Relaxed structures: Co3TeO6

In Co3TeO6, one Co atom in 12 (site 3 of 3) was replaced by Li, Al or Sr. All runs used one cell of 40 atoms, in which the atoms and the lattice relaxed.

Li substituting for Co (site 3 of 3) in Co3TeO6 (R3), 1 in 12, spin-polarized, not the ground state, relaxed in PBEsol:
{"group": "R3", "cell": {"a": 10.224, "c": 13.76}, "sites": [["Co", "3a", 0, 0, 0.0025], ["Co", "3a", 0, 0, 0.2056], ["Co", "9b", 0.0035, 0.5019, 0.4951], ["Co", "9b", 0.1665, 0.3346, 0.3362], ["Co", "9b", 0.1682, 0.3365, 0.5378], ["Li", "3a", 0, 0, 0.4829], ["O", "9b", 0.0016, 0.6513, 0.607], ["O", "9b", 0.0028, 0.1579, 0.6085], ["O", "9b", 0.0054, 0.3248, 0.4397], ["O", "9b", 0.0057, 0.8464, 0.1052], ["O", "9b", 0.0113, 0.8236, 0.4371], ["O", "9b", 0.0157, 0.1831, 0.9427], ["O", "9b", 0.1687, 0.4857, 0.9426], ["O", "9b", 0.1703, 0.1572, 0.7693], ["Te", "3a", 0, 0, 0.6923], ["Te", "9b", 0.1654, 0.8297, 0.0357]]}

Al substituting for Co (site 3 of 3) in Co3TeO6 (R3), 1 in 12, spin-polarized, not the ground state, relaxed in PBEsol:
{"group": "R3", "cell": {"a": 10.233, "c": 13.797}, "sites": [["Al", "3a", 0, 0, 0.5012], ["Co", "3a", 0, 0, 0.0068], ["Co", "3a", 0, 0, 0.2029], ["Co", "9b", 0.0019, 0.5008, 0.4966], ["Co", "9b", 0.1655, 0.3339, 0.3343], ["Co", "9b", 0.1702, 0.3406, 0.5378], ["O", "9b", 0.0007, 0.3469, 0.1025], ["O", "9b", 0.0012, 0.6538, 0.61], ["O", "9b", 0.0015, 0.146, 0.5992], ["O", "9b", 0.0067, 0.8453, 0.1073], ["O", "9b", 0.0091, 0.8395, 0.4398], ["O", "9b", 0.0156, 0.1809, 0.9422], ["O", "9b", 0.1671, 0.4847, 0.9396], ["O", "9b", 0.1705, 0.6813, 0.4363], ["Te", "3a", 0, 0, 0.7016], ["Te", "9b", 0.1677, 0.336, 0.0349]]}

Sr substituting for Co (site 3 of 3) in Co3TeO6 (R3), 1 in 12, spin-polarized, not the ground state, relaxed in PBEsol:
{"group": "R3", "cell": {"a": 10.442, "c": 13.706}, "sites": [["Co", "3a", 0, 0, 0.0008], ["Co", "3a", 0, 0, 0.2087], ["Co", "9b", 0.0053, 0.5092, 0.49], ["Co", "9b", 0.1673, 0.8317, 0.3393], ["Co", "9b", 0.1704, 0.8254, 0.5385], ["O", "9b", 0.0013, 0.1554, 0.6058], ["O", "9b", 0.0018, 0.3297, 0.4428], ["O", "9b", 0.0019, 0.8515, 0.1054], ["O", "9b", 0.0047, 0.644, 0.6034], ["O", "9b", 0.0091, 0.7863, 0.4397], ["O", "9b", 0.0122, 0.1795, 0.9403], ["O", "9b", 0.1653, 0.153, 0.7664], ["O", "9b", 0.169, 0.0111, 0.2933], ["Sr", "3a", 0, 0, 0.4563], ["Te", "3a", 0, 0, 0.6896], ["Te", "9b", 0.0112, 0.5056, 0.7013]]}
